Relaxed structures: Ge2MnSe4

In Ge2MnSe4, one Mn atom in 4 was replaced by Al or Re. All runs used one cell of 28 atoms, in which the atoms and the lattice relaxed.

Ge2MnSe4 (R-3m), spin-polarized, relaxed in BEEF-vdW (VASP):
{"group": "R-3m", "cell": {"a": 3.761, "c": 41.96}, "sites": [["Ge", "6c", 0, 0, 0.2419], ["Mn", "3a", 0, 0, 0], ["Se", "6c", 0, 0, 0.125], ["Se", "6c", 0, 0, 0.3659]]}

Al substituting for Mn in Ge2MnSe4 (R-3m), 1 in 4, spin-polarized, relaxed in r2SCAN+rVV10 (our DFT code):
{"group": "R-3m", "cell": {"a": 7.42, "c": 38.791}, "sites": [["Al", "3a", 0, 0, 0], ["Ge", "6c", 0, 0, 0.2418], ["Ge", "18h", 0.0003, 0.5002, 0.2424], ["Mn", "9e", 0, 0.5, 0], ["Se", "6c", 0, 0, 0.1264], ["Se", "6c", 0, 0, 0.3699], ["Se", "18h", 0.0013, 0.5006, 0.1266], ["Se", "18h", 0.0013, 0.5007, 0.6306]]}

Al substituting for Mn in Ge2MnSe4 (R-3m), 1 in 4, spin-polarized, relaxed in rVV10 (our DFT code):
{"group": "R-3m", "cell": {"a": 7.509, "c": 40.499}, "sites": [["Al", "3a", 0, 0, 0], ["Ge", "6c", 0, 0, 0.2397], ["Ge", "18h", 0.0015, 0.5008, 0.2395], ["Mn", "9e", 0, 0.5, 0], ["Se", "6c", 0, 0, 0.1284], ["Se", "6c", 0, 0, 0.3668], ["Se", "18h", 0.0007, 0.5004, 0.129], ["Se", "18h", 0.0051, 0.5025, 0.3672]]}

Al substituting for Mn in Ge2MnSe4 (R-3m), 1 in 4, spin-polarized, relaxed in BEEF-vdW (VASP) (doubtful: it relaxed to a cell whose proportions differ from the given one's by over 8%):
{"group": "R-3m", "cell": {"a": 7.498, "c": 42.485}, "sites": [["Al", "3a", 0, 0, 0], ["Ge", "6c", 0, 0, 0.2413], ["Ge", "18h", 0.0018, 0.5009, 0.241], ["Mn", "9e", 0, 0.5, 0], ["Se", "6c", 0, 0, 0.1251], ["Se", "6c", 0, 0, 0.3651], ["Se", "18h", 0.0006, 0.5003, 0.1257], ["Se", "18h", 0.0032, 0.5016, 0.3656]]}

Re substituting for Mn in Ge2MnSe4 (R-3m), 1 in 4, spin-polarized, relaxed in r2SCAN+rVV10 (our DFT code) (doubtful: two programs disagree under rVV10):
{"group": "R-3m", "cell": {"a": 7.412, "c": 38.963}, "sites": [["Ge", "6c", 0, 0, 0.2403], ["Ge", "18h", 0.0048, 0.5024, 0.7573], ["Mn", "9e", 0, 0.5, 0], ["Re", "3a", 0, 0, 0], ["Se", "6c", 0, 0, 0.127], ["Se", "6c", 0, 0, 0.3687], ["Se", "18h", 0.004, 0.502, 0.1265], ["Se", "18h", 0.0152, 0.5076, 0.6288]]}

Re substituting for Mn in Ge2MnSe4 (R-3m), 1 in 4, spin-polarized, relaxed in rVV10 (our DFT code) (doubtful: two programs disagree under rVV10):
{"group": "R-3m", "cell": {"a": 7.487, "c": 40.615}, "sites": [["Ge", "6c", 0, 0, 0.2392], ["Ge", "18h", 0.0005, 0.5003, 0.7603], ["Mn", "9e", 0, 0.5, 0], ["Re", "3a", 0, 0, 0], ["Se", "6c", 0, 0, 0.1287], ["Se", "6c", 0, 0, 0.3665], ["Se", "18h", 0.0014, 0.5007, 0.1287], ["Se", "18h", 0.0024, 0.5012, 0.6322]]}

Re substituting for Mn in Ge2MnSe4 (R-3m), 1 in 4, spin-polarized, relaxed in BEEF-vdW (VASP):
{"group": "R-3m", "cell": {"a": 7.493, "c": 42.313}, "sites": [["Ge", "6c", 0, 0, 0.2413], ["Ge", "18h", 0.0012, 0.5006, 0.7583], ["Mn", "9e", 0, 0.5, 0], ["Re", "3a", 0, 0, 0], ["Se", "6c", 0, 0, 0.1252], ["Se", "6c", 0, 0, 0.3651], ["Se", "18h", 0.0014, 0.5007, 0.125], ["Se", "18h", 0.0058, 0.5029, 0.6336]]}
